Crystal record: HfNbPt2Si2 (Pmc21)

HfNbPt2Si2 was modelled from HfZrPt2Si2 (Pmc21; itself made from HfPtSi by substitution) by replacing Zr by Nb.

How was it computed?
Structure relaxed by PBEsol in the program GPAW. Relaxed separately: the machine-learned potential MACE-MPA-0.

Computing times, on virtual CPUs of a shared server
Method | k-points | One run
PBEsol (GPAW) | 8×4×5 | 2.9 min on 4 CPUs
MACE-MPA-0 | n/a | under 1 s on 1 CPU
One run is the wall time to compute the 12-atom cell from scratch, at fixed geometry with those k-points, plus any analysis of its bands, orbitals and charges, which differs between methods.

The density of states is a broadened average over interpolated bands, and can be 20% or more from the value at the Fermi level itself.

Where are the atoms?
The crystal is orthorhombic (Pmc21). Its primitive cell in fractional coordinates:
a, b, c = 3.848, 7.44, 6.46 Å; α, β, γ = 90°, 90°, 90°
Si 0.5 0.8835 0.2653
Si 0.5 0.1165 0.7653
Si 0 0.6334 0.7379
Si 0 0.3666 0.2379
Nb 0 0.075 0.4722
Nb 0 0.925 0.9722
Hf 0.5 0.5802 0.0286
Hf 0.5 0.4198 0.5286
Pt 0.5 0.8095 0.6465
Pt 0.5 0.1905 0.1465
Pt 0 0.3181 0.8496
Pt 0 0.6819 0.3496

What is known of its stability?
At 0 K, MACE-MPA-0 finds no imaginary vibration in a supercell of 48 atoms.

What does the calculation predict?
Formation energy (eV/atom): PBEsol gives −1.005, MACE-MPA-0 gives −0.977
Volume per atom (Å³): PBEsol gives 15.41, MACE-MPA-0 gives 15.70
Bulk modulus (GPa): MACE-MPA-0 gives 221
Density of states within 0.4 eV of E_F (states/eV per atom): PBEsol gives 0.46

It has no band gap in PBEsol, and the states at the Fermi level are mainly Nb d and Pt d.